Crystal record: Ti3VS3Se5 (P3m1)

This crystal was built from Mo3VS3Se5 (P3m1; itself made from MoSe2 by substitution) by replacing Mo by Ti.

How was it computed?
Structure relaxed by rev-vdW-DF2 in the program VASP. Also run on that structure: r2SCAN+D3(BJ) (GPAW).

Computing times, on virtual CPUs of a shared Intel Xeon server
Method | k-points | One run
rev-vdW-DF2 (VASP) | 11×11×1 | not given
r2SCAN+D3(BJ) (GPAW) | 11×11×1 | 6.2 min on 8 CPUs
PBEsol+DMFT (w2dynamics) | 12×12×2 | not given
One run is the wall time to compute the 12-atom cell from scratch, at fixed geometry with those k-points, plus any analysis of its bands, orbitals and charges, which differs between methods. DMFT's k-points and times are for primitive cells, which can have fewer atoms, and one run covers its bands and all the iterations of its loop.

The formation energy's elemental references include the S8 molecule. The density of states is a broadened average over interpolated bands, and can be 20% or more from the value at the Fermi level itself. The spins were started parallel, and another order may lie lower. A review of the runs doubts the density of states, as the average over energy may be far from the value at the Fermi level itself, and can even change the other way.

Where are the atoms?
The crystal is trigonal (P3m1). Its primitive cell in extended XYZ format, in Å:
12
Lattice="3.3834 0 0 -1.6917 2.9301 0 0 0 24.5101" pbc="T T T"
S 0 1.953 7.8
S 1.692 0.977 16.699
S 1.692 0.977 13.86
V 0 1.953 15.279
Se 0 1.953 10.915
Se 1.692 0.977 4.779
Se 1.692 0.977 1.503
Se 0 1.953 22.923
Se 0 1.953 19.649
Ti 1.692 0.977 9.225
Ti 0 1.953 3.143
Ti 1.692 0.977 21.285

What does the calculation predict?
Formation energy (eV/atom): rev-vdW-DF2 gives −1.032
Spin moment per atom (μB): rev-vdW-DF2 gives 0.05, r2SCAN+D3(BJ) gives 0.09
Volume per atom (Å³): rev-vdW-DF2 gives 20.25
Density of states within 0.4 eV of E_F (states/eV per atom): rev-vdW-DF2 gives 0.50, r2SCAN+D3(BJ) gives 0.34

It has no band gap in rev-vdW-DF2, and the states at the Fermi level are mainly Ti d and V d. The hybrid HSE06+D3(BJ) in the program VASP has no result, as it failed a test of convergence. Dynamical mean-field theory (PBEsol+DMFT in w2dynamics; U = 3.7 eV and J = 0.57 eV on Ti d; U = 4.9 eV and J = 0.64 eV on V d; a static U of 3 eV on S p and 3 eV on Se p) describes the paramagnet at 600 K. Such results depend on U and J, and some true Mott insulators stay metals. The paramagnet is a metal whose quasiparticles are damped, so its mass enhancement is rough. It has a mass enhancement of 1.6 and no large unscreened d moment.